Relaxed structures: AgSe

The crystal structure of AgSe was changed from C2/c to P21/c or Cccm. The composition was held, and the atoms and the lattice relaxed within each structure's symmetry.

AgSe (Fm-3m), relaxed in LDA (VASP):
{"group": "Fm-3m", "cell": {"a": 5.353}, "sites": [["Ag", "4a", 0, 0, 0], ["Se", "4b", 0, 0, 0.5]]}

AgSe (Cccm), unstable to distortion according to a learned potential, relaxed in LDA (VASP) (doubtful):
{"group": "Cccm", "cell": {"a": 4.987, "b": 5.798, "c": 6.642}, "sites": [["Ag", "4e", 0.25, 0.25, 0], ["Se", "4a", 0, 0, 0.25]]}
